CsInTe2 (Ama2)

This crystal was built from CsAlTe2 (Ama2) by replacing Al by In.

How was it computed?
HSE06: hybrid DFT (VASP), gave the structure
r2SCAN: meta-GGA DFT (VASP), relaxed for itself
PET-OMAD-S: machine-learned potential, relaxed for itself

Computing times, on virtual CPUs of a shared Intel Xeon server
Method | k-points | One run
HSE06 (VASP) | 3×3×3 | 6.8 min on 12 CPUs
r2SCAN (VASP) | 4×4×4 | 5.1 min on 2 CPUs
TPSS (VASP) | 4×4×4 | 12 min on 1 CPU
TASK (VASP) | 4×4×4 | 46 min on 1 CPU
r2SCANh (VASP) | 2×2×2 | 4.6 min on 2 CPUs
PET-OMAD-S | n/a | under 1 s on 1 CPU
One run is the wall time to compute the 8-atom cell from scratch, at fixed geometry with those k-points, plus any analysis of its bands, orbitals and charges, which differs between methods. Semilocal runs correct the energies, forces and stresses of HSE06 (VASP) for a coarse k-mesh, and a single run's time leaves them out.

A machine-learned potential finds that this structure, once disturbed, distorts and gains at least 5 meV per atom. Spin-orbit coupling is left out of the properties listed below, though the crystal holds Te.

What does the calculation predict?
Property | Method and value
Band gap (eV) | HSE06 gives 2.31, r2SCAN gives 1.81
Formation energy (eV/atom) | HSE06 gives −0.837, r2SCAN gives −0.877, PET-OMAD-S gives −0.660
Volume per atom (Å³) | HSE06 gives 52.43, r2SCAN gives 50.64, PET-OMAD-S gives 48.11
Harmonic-mean electron mass (m_e) | r2SCAN gives 0.784

In HSE06 the gap is indirect; the valence edge is mainly Te p; the conduction edge is mainly In s and Te p. TASK in the program VASP disagrees on the harmonic-mean electron mass, giving 1.179 m_e. Local-orbital optB88-vdW in the program SIESTA has no result, as it relaxes the parent to another structure.

What is known of its stability?
At 0 K, PBEsol in the program VASP finds almost no stiffness against one strain.

Where are the atoms?
data_CsInTe2
_symmetry_space_group_name_H-M 'Ama2'
_symmetry_Int_Tables_number 40
_cell_length_a 7.209
_cell_length_b 14.423
_cell_length_c 8.067
_cell_angle_alpha 90
_cell_angle_beta 90
_cell_angle_gamma 90
loop_
_atom_site_label
_atom_site_fract_x
_atom_site_fract_y
_atom_site_fract_z
In1 0 0 0.6294
Te1 0.75 0.1169 0.4675
Te2 0.25 0.1023 0.8257
Cs1 0.25 0.3206 0.4947